Orthorhombic K3AgCl4 from first principles

This crystal was built from K3NaCl4 (Cmmm) by replacing Na by Ag.

The geometry is from r2SCAN (our DFT code, 500 eV cutoff) under symmetry constraints. Single-point runs followed with G0W0@HSE06 (VASP). Values from PBEsol (our DFT code) follow a separate relaxation.

Computing times, on virtual CPUs of a shared AMD EPYC server
Method | k-points | One run
r2SCAN (our DFT code) | 4×4×6 | 39 s on 1 CPU
PBEsol (our DFT code) | 4×4×6 | 23 s on 1 CPU
mTASK (VASP) | 4×4×6 | not given
r2SCAN+D4 (our DFT code) | 4×4×6 | 24 s on 1 CPU
HSE06 (VASP) | 2×2×4 | not given
DD-PBE0 (our DFT code) | 2×2×4 | 37 s on 1 CPU
G0W0@HSE06 (VASP) | 2×2×3 | not given
evGW0@r2SCAN (VASP) | 2×2×3 | not given
G0W0+BSE (VASP) | 3×3×5 | not given
One run is the wall time to compute the 8-atom cell from scratch, at fixed geometry with those k-points, plus any analysis of its bands, orbitals and charges, which differs between methods. One run of DD-PBE0 (our DFT code) leaves out the run for its permittivity. The time of a method with +BSE in its name includes its semilocal bands and screening, but not the run whose gap it borrows.

A machine-learned potential finds that this structure, once disturbed, distorts and gains at least 8 meV per atom. The G0W0@HSE06 gap is rough, as its basis and k-mesh aren't fully converged.

data_K3AgCl4
_symmetry_space_group_name_H-M 'Cmmm'
_symmetry_Int_Tables_number 65
_cell_length_a 8.562
_cell_length_b 12.131
_cell_length_c 4.337
_cell_angle_alpha 90
_cell_angle_beta 90
_cell_angle_gamma 90
loop_
_atom_site_label
_atom_site_fract_x
_atom_site_fract_y
_atom_site_fract_z
Ag1 0 0.5 0
Cl1 0.2713 0 0.5
Cl2 0 0.2654 0
K1 0 0 0
K2 0.25 0.25 0.5

Property | r2SCAN | G0W0@HSE06 | PBEsol
Band gap (eV) | 3.61 | 6.05 | 2.84
Formation energy (eV/atom) | −1.805 | n/a | −1.570
Volume per atom (Å³) | 28.16 | n/a | 27.33
Mean static permittivity | 8.7 | n/a | n/a
Bulk modulus (GPa) | n/a | n/a | 17

In r2SCAN the valence edge is mainly Ag d and Cl p. The self-consistent evGW0@r2SCAN in the program VASP gives a band gap of 5.96 eV. The machine-learned potential MACE-MPA-0 disagrees on the volume per atom, giving 31.29 Å³. Excitons were added by the Bethe-Salpeter equation (G0W0+BSE, in VASP), on PBEsol bands moved rigidly to the gap of G0W0@HSE06. In tests, such excitons' binding energies lay up to 35% above those of published calculations. The ions are held still. In a polar crystal their screening weakens the real binding, at times severalfold if it is well under 1 eV. The equation's k-mesh and limited bands can put its refractive index 5% off, or 10% near the absorption edge. Too narrow a borrowed gap puts the excitons too low by as much, and an index too high. In G0W0+BSE, the lowest direct exciton's binding energy is 1.52 eV and the mean refractive index at 589 nm is 1.70. The binding energy counts from the smallest direct gap, and that exciton is dark or weak.

At 0 K, r2SCAN finds no imaginary vibration at the zone centre, though PBEsol finds a vibration that is very soft or unstable.